Relaxed structures: SnSi3Ge4

The amount of Ga in SnSi3Ge4 was varied, by putting it in place of one Si atom (next to 3 Ge and 1 Si) in cells of 32 and 16 atoms. In each cell the atoms and the lattice relaxed.

SnSi3Ge4 (Cm), relaxed in PBEsol (GPAW):
{"group": "Cm", "cell": {"a": 13.373, "b": 4.02, "c": 6.967, "beta": 99.97}, "sites": [["Ge", "2a", 0.0636, 0.5, 0.188], ["Ge", "2a", 0.1294, 0, 0.3646], ["Ge", "2a", 0.1331, 0.5, 0.8907], ["Ge", "2a", 0.3757, 0, 0.1244], ["Si", "2a", 0.3119, 0, 0.4371], ["Si", "2a", 0.3149, 0.5, 0.9377], ["Si", "2a", 0.3627, 0.5, 0.6209], ["Sn", "2a", 0.0587, 0, 0.6866]]}

Ga substituting for Si (next to 3 Ge and 1 Si) in SnSi3Ge4 (Cm), 8.33% Ga, relaxed in PBEsol (GPAW):
32
Lattice="-6.7178 -6.0025 -0.0249 -5.5176 1.9959 -6.8975 1.2022 -8.0104 -6.8863" pbc="T T T"
Ge -6.124 -8.002 -12.909
Ge -10.44 -10.009 -12.526
Ge -9.704 -8.015 -11.303
Ge -2.981 -5.996 -11.267
Si -7.351 -7.987 -10.785
Si -6.916 -10.001 -9.528
Si -6.906 -5.999 -9.502
Sn -4.379 -10.028 -9.067
Sn -4.354 -6.013 -9.068
Sn -4.364 -1.999 -9.09
Ge -10.306 -6.008 -7.655
Ge -3.578 -8.026 -7.639
Ge -3.6 -4.001 -7.632
Si -7.935 -10.008 -7.353
Si -1.199 -8.021 -7.309
Si -7.924 -5.996 -7.328
Ga -7.893 -2.005 -7.339
Ge -7.345 -8.005 -6.076
Ge -0.638 -6.011 -6.046
Ge -7.337 -4.021 -6.023
Ge -4.905 -8.004 -5.612
Ge -4.91 -4.028 -5.59
Ge -4.9 0.02 -5.59
Ge -4.196 -6.019 -4.368
Ge -4.216 -2.009 -4.389
Si -1.836 -6.009 -3.9
Si -8.55 -4.016 -3.887
Si -1.852 -2.014 -3.914
Si -1.378 -4.005 -2.672
Si -8.133 -6.032 -2.635
Sn -5.594 -5.993 -2.182
Ge -4.79 -4.011 -0.75

Ga substituting for Si (next to 3 Ge and 1 Si) in SnSi3Ge4 (Cm), 16.7% Ga, relaxed in PBEsol (GPAW):
16
Lattice="-6.7465 1.9923 -0.0233 0.0029 7.9787 -0.0105 1.204 -3.9799 -6.8974" pbc="T T T"
Ge -0.616 -1.988 -6.039
Ge -0.64 2.004 -6.039
Ge -4.93 0.021 -5.608
Ge -4.965 3.972 -5.618
Ge -4.183 2.008 -4.388
Ge -4.216 5.984 -4.411
Si -1.831 1.988 -3.91
Si -1.842 5.995 -3.924
Si -1.403 0.006 -2.669
Si -1.406 3.991 -2.629
Sn -5.62 1.978 -2.218
Sn -5.604 6 -2.2
Ge -4.798 3.985 -0.754
Ge -4.81 7.995 -0.731
Ga -2.391 7.976 -0.467
Si -2.409 3.984 -0.424
